Computed properties of MnOsSi2 (P21)

This crystal was derived from MnFeSi2 (P21) by replacing Fe by Os.

How was it computed?
We optimised the atoms and lattice with plane-wave r2SCAN in VASP, keeping the symmetry. For comparison we relaxed it with PBEsol (Quantum ESPRESSO) and the machine-learned potential PET-OMat-S.

Computing times, on virtual CPUs of a shared Intel Xeon server
Method | k-points | One run
r2SCAN (VASP) | 9×9×9 | not given
r2SCAN (GPAW) | 9×9×9 | 11 min on 8 CPUs
PBEsol (Quantum ESPRESSO) | 9×9×9 | not given
OFR2 (VASP) | 9×9×9 | not given
PET-OMat-S | n/a | under 1 s on 1 CPU
PBEsol+DMFT (w2dynamics) | 8×8×8 | not given
One run is the wall time to compute the 8-atom cell from scratch, at fixed geometry with those k-points, plus any analysis of its bands, orbitals and charges, which differs between methods. DMFT's k-points and times are for primitive cells, which can have fewer atoms, and one run covers its bands and all the iterations of its loop.

r2SCAN tends to overstate a metal's moments. The formation energy's elemental references include antiferromagnetic fcc Mn. Bulk MnOsSi2 was computed with parallel spins. At its relaxed geometry under PBEsol, one antiparallel start ends within 15 meV per magnetic atom, so the true order is left open. That test may not hold for r2SCAN, which finds much larger moments.

Where are the atoms?
{"space_group": "P21 (No. 4)", "abc_angstrom": [4.663, 4.745, 4.673], "angles": [90, 91.12, 90], "sites": [["Si", "2a", 0.8442, 0.2077, 0.4026], ["Si", "2a", 0.3287, 0.0154, 0.1031], ["Mn", "2a", 0.1396, 0.504, 0.1021], ["Os", "2a", 0.3529, 0.2234, 0.6228]]}

What does the calculation predict?
Property | Method and value
Formation energy (eV/atom) | r2SCAN gives −0.385, PBEsol gives −0.487, PET-OMat-S gives −0.419
Spin moment per atom (μB) | r2SCAN gives 0.75, PBEsol gives 0.21
Volume per atom (Å³) | r2SCAN gives 12.92, PBEsol gives 12.22, PET-OMat-S gives 12.67
Bulk modulus (GPa) | PET-OMat-S gives 186

It has no band gap in r2SCAN, and the states at the Fermi level are mainly Mn d and Os d. r2SCAN-L in the program VASP has no result, as it failed a test of convergence. Dynamical mean-field theory (PBEsol+DMFT in w2dynamics; U = 6 eV and J = 0.76 eV on Mn d) describes the paramagnet at 600 K. Such results depend on U and J. The paramagnet is a metal whose quasiparticles are damped, so its mass enhancement is rough. It has a mass enhancement of 2.1 and unscreened d moments of up to 1.1 μB.

What is known of its stability?
At 0 K, PET-OMat-S finds no imaginary vibration in a supercell of 64 atoms.